Relaxed structures: Ru6CoAg

In Ru6CoAg, one Co atom in 4 was replaced by Ni, Pd or Au. All runs used one cell of 32 atoms, in which the atoms and the lattice relaxed.

Ru6CoAg (P4/mmm), relaxed in r2SCAN:
{"group": "P4/mmm", "cell": {"a": 3.773, "c": 7.584}, "sites": [["Ag", "1d", 0.5, 0.5, 0.5], ["Co", "1c", 0.5, 0.5, 0], ["Ru", "1a", 0, 0, 0], ["Ru", "1b", 0, 0, 0.5], ["Ru", "4i", 0, 0.5, 0.2363]]}

Ru6CoAg (P4/mmm), relaxed in PBEsol:
{"group": "P4/mmm", "cell": {"a": 3.755, "c": 7.549}, "sites": [["Ag", "1d", 0.5, 0.5, 0.5], ["Co", "1c", 0.5, 0.5, 0], ["Ru", "1a", 0, 0, 0], ["Ru", "1b", 0, 0, 0.5], ["Ru", "4i", 0, 0.5, 0.237]]}

Ru6CoAg (P4/mmm), relaxed in HSE06:
{"group": "P4/mmm", "cell": {"a": 3.749, "c": 7.537}, "sites": [["Ag", "1d", 0.5, 0.5, 0.5], ["Co", "1c", 0.5, 0.5, 0], ["Ru", "1a", 0, 0, 0], ["Ru", "1b", 0, 0, 0.5], ["Ru", "4i", 0, 0.5, 0.2358]]}

Ni substituting for Co in Ru6CoAg (P4/mmm), 1 in 4, relaxed in r2SCAN:
{"group": "I4/mmm", "cell": {"a": 7.554, "c": 15.159}, "sites": [["Ag", "4d", 0, 0.5, 0.25], ["Ag", "4e", 0, 0, 0.2502], ["Co", "2a", 0, 0, 0], ["Co", "4c", 0, 0.5, 0], ["Ni", "2b", 0, 0, 0.5], ["Ru", "8f", 0.25, 0.25, 0.25], ["Ru", "8h", 0.2477, 0.2477, 0], ["Ru", "16n", 0, 0.2504, 0.1183], ["Ru", "16n", 0, 0.2508, 0.3817]]}

Ni substituting for Co in Ru6CoAg (P4/mmm), 1 in 4, relaxed in PBEsol:
{"group": "I4/mmm", "cell": {"a": 7.517, "c": 15.089}, "sites": [["Ag", "4d", 0, 0.5, 0.25], ["Ag", "4e", 0, 0, 0.2503], ["Co", "2a", 0, 0, 0], ["Co", "4c", 0, 0.5, 0], ["Ni", "2b", 0, 0, 0.5], ["Ru", "8f", 0.25, 0.25, 0.25], ["Ru", "8h", 0.248, 0.248, 0], ["Ru", "16n", 0, 0.2502, 0.1186], ["Ru", "16n", 0, 0.2508, 0.3813]]}

Ni substituting for Co in Ru6CoAg (P4/mmm), 1 in 4, relaxed in HSE06:
{"group": "I4/mmm", "cell": {"a": 7.509, "c": 15.062}, "sites": [["Ag", "4d", 0, 0.5, 0.25], ["Ag", "4e", 0, 0, 0.2502], ["Co", "2a", 0, 0, 0], ["Co", "4c", 0, 0.5, 0], ["Ni", "2b", 0, 0, 0.5], ["Ru", "8f", 0.25, 0.25, 0.25], ["Ru", "8h", 0.2462, 0.2462, 0], ["Ru", "16n", 0, 0.2508, 0.3819], ["Ru", "16n", 0, 0.251, 0.118]]}

Pd substituting for Co in Ru6CoAg (P4/mmm), 1 in 4, relaxed in r2SCAN:
{"group": "I4/mmm", "cell": {"a": 7.575, "c": 15.217}, "sites": [["Ag", "4d", 0, 0.5, 0.25], ["Ag", "4e", 0, 0, 0.2501], ["Co", "2b", 0, 0, 0.5], ["Co", "4c", 0, 0.5, 0], ["Pd", "2a", 0, 0, 0], ["Ru", "8f", 0.25, 0.25, 0.25], ["Ru", "8h", 0.2451, 0.2451, 0.5], ["Ru", "16n", 0, 0.2513, 0.3823], ["Ru", "16n", 0, 0.2552, 0.1206]]}

Pd substituting for Co in Ru6CoAg (P4/mmm), 1 in 4, relaxed in PBEsol:
{"group": "I4/mmm", "cell": {"a": 7.536, "c": 15.145}, "sites": [["Ag", "4d", 0, 0.5, 0.25], ["Ag", "4e", 0, 0, 0.25], ["Co", "2a", 0, 0, 0], ["Co", "4c", 0, 0.5, 0], ["Pd", "2b", 0, 0, 0.5], ["Ru", "8f", 0.25, 0.25, 0.25], ["Ru", "8h", 0.2456, 0.2456, 0], ["Ru", "16n", 0, 0.2509, 0.1181], ["Ru", "16n", 0, 0.2549, 0.3793]]}

Pd substituting for Co in Ru6CoAg (P4/mmm), 1 in 4, relaxed in HSE06:
{"group": "I4/mmm", "cell": {"a": 7.531, "c": 15.12}, "sites": [["Ag", "4d", 0, 0.5, 0.25], ["Ag", "4e", 0, 0, 0.2502], ["Co", "2b", 0, 0, 0.5], ["Co", "4c", 0, 0.5, 0], ["Pd", "2a", 0, 0, 0], ["Ru", "8f", 0.25, 0.25, 0.25], ["Ru", "8h", 0.2438, 0.2438, 0.5], ["Ru", "16n", 0, 0.2523, 0.3829], ["Ru", "16n", 0, 0.2555, 0.1207]]}

Au substituting for Co in Ru6CoAg (P4/mmm), 1 in 4, relaxed in r2SCAN:
{"group": "I4/mmm", "cell": {"a": 7.594, "c": 15.235}, "sites": [["Ag", "4d", 0, 0.5, 0.25], ["Ag", "4e", 0, 0, 0.2499], ["Au", "2b", 0, 0, 0.5], ["Co", "2a", 0, 0, 0], ["Co", "4c", 0, 0.5, 0], ["Ru", "8f", 0.25, 0.25, 0.25], ["Ru", "8h", 0.2413, 0.2413, 0], ["Ru", "16n", 0, 0.2526, 0.1176], ["Ru", "16n", 0, 0.2577, 0.3785]]}

Au substituting for Co in Ru6CoAg (P4/mmm), 1 in 4, relaxed in PBEsol:
{"group": "I4/mmm", "cell": {"a": 7.554, "c": 15.161}, "sites": [["Ag", "4d", 0, 0.5, 0.25], ["Ag", "4e", 0, 0, 0.25], ["Au", "2a", 0, 0, 0], ["Co", "2b", 0, 0, 0.5], ["Co", "4c", 0, 0.5, 0], ["Ru", "8f", 0.25, 0.25, 0.25], ["Ru", "8h", 0.2423, 0.2423, 0.5], ["Ru", "16n", 0, 0.2518, 0.3819], ["Ru", "16n", 0, 0.2572, 0.1215]]}

Au substituting for Co in Ru6CoAg (P4/mmm), 1 in 4, relaxed in HSE06:
{"group": "I4/mmm", "cell": {"a": 7.553, "c": 15.139}, "sites": [["Ag", "4d", 0, 0.5, 0.25], ["Ag", "4e", 0, 0, 0.2499], ["Au", "2b", 0, 0, 0.5], ["Co", "2a", 0, 0, 0], ["Co", "4c", 0, 0.5, 0], ["Ru", "8f", 0.25, 0.25, 0.25], ["Ru", "8h", 0.2391, 0.2391, 0], ["Ru", "16n", 0, 0.2544, 0.1169], ["Ru", "16n", 0, 0.2587, 0.3785]]}
